Relaxed structures: WGeSi

In WGeSi, every W atom was replaced by V or Mo. Each began in the structure of WGeSi, and the atoms and the lattice relaxed within its symmetry.

WGeSi (I4mm), relaxed in PBEsol (VASP):
{"group": "I4mm", "cell": {"a": 3.255, "c": 8.009}, "sites": [["Ge", "2a", 0, 0, 0.3344], ["Si", "2a", 0, 0, 0.6624], ["W", "2a", 0, 0, 0.0032]]}

WGeSi (I4mm), relaxed in rev-vdW-DF2 (CP2K):
{"group": "I4mm", "cell": {"a": 3.289, "c": 8.104}, "sites": [["Ge", "2a", 0, 0, 0.3348], ["Si", "2a", 0, 0, 0.661], ["W", "2a", 0, 0, 0.0042]]}

VGeSi (I4mm), relaxed in PBEsol (VASP):
{"group": "I4mm", "cell": {"a": 3.176, "c": 7.962}, "sites": [["Ge", "2a", 0, 0, 0.3361], ["Si", "2a", 0, 0, 0.661], ["V", "2a", 0, 0, 0.003]]}

VGeSi (I4mm), relaxed in LDA (GPAW):
{"group": "I4mm", "cell": {"a": 3.156, "c": 7.912}, "sites": [["Ge", "2a", 0, 0, 0.3364], ["Si", "2a", 0, 0, 0.6608], ["V", "2a", 0, 0, 0.0028]]}

VGeSi (I4mm), relaxed in rev-vdW-DF2 (CP2K):
{"group": "I4mm", "cell": {"a": 3.22, "c": 8.084}, "sites": [["Ge", "2a", 0, 0, 0.3365], ["Si", "2a", 0, 0, 0.6592], ["V", "2a", 0, 0, 0.0043]]}

MoGeSi (I4mm), relaxed in PBEsol (VASP):
{"group": "I4mm", "cell": {"a": 3.246, "c": 8.008}, "sites": [["Ge", "2a", 0, 0, 0.3351], ["Mo", "2a", 0, 0, 0.0033], ["Si", "2a", 0, 0, 0.6616]]}

MoGeSi (I4mm), relaxed in rev-vdW-DF2 (CP2K):
{"group": "I4mm", "cell": {"a": 3.286, "c": 8.123}, "sites": [["Ge", "2a", 0, 0, 0.3355], ["Mo", "2a", 0, 0, 0.0044], ["Si", "2a", 0, 0, 0.6601]]}

VGeSi (I4mm), held on the lattice of WGeSi, relaxed in PBEsol (VASP):
{"group": "I4mm", "cell": {"a": 3.255, "c": 8.009}, "sites": [["Ge", "2a", 0, 0, 0.3362], ["Si", "2a", 0, 0, 0.6608], ["V", "2a", 0, 0, 0.0029]]}

VGeSi (I4mm), held on the lattice of WGeSi, relaxed in LDA (GPAW):
{"group": "I4mm", "cell": {"a": 3.235, "c": 7.961}, "sites": [["Ge", "2a", 0, 0, 0.3366], ["Si", "2a", 0, 0, 0.6607], ["V", "2a", 0, 0, 0.0027]]}

VGeSi (I4mm), held on the lattice of WGeSi, relaxed in rev-vdW-DF2 (CP2K):
{"group": "I4mm", "cell": {"a": 3.288, "c": 8.104}, "sites": [["Ge", "2a", 0, 0, 0.3366], ["Si", "2a", 0, 0, 0.6592], ["V", "2a", 0, 0, 0.0042]]}
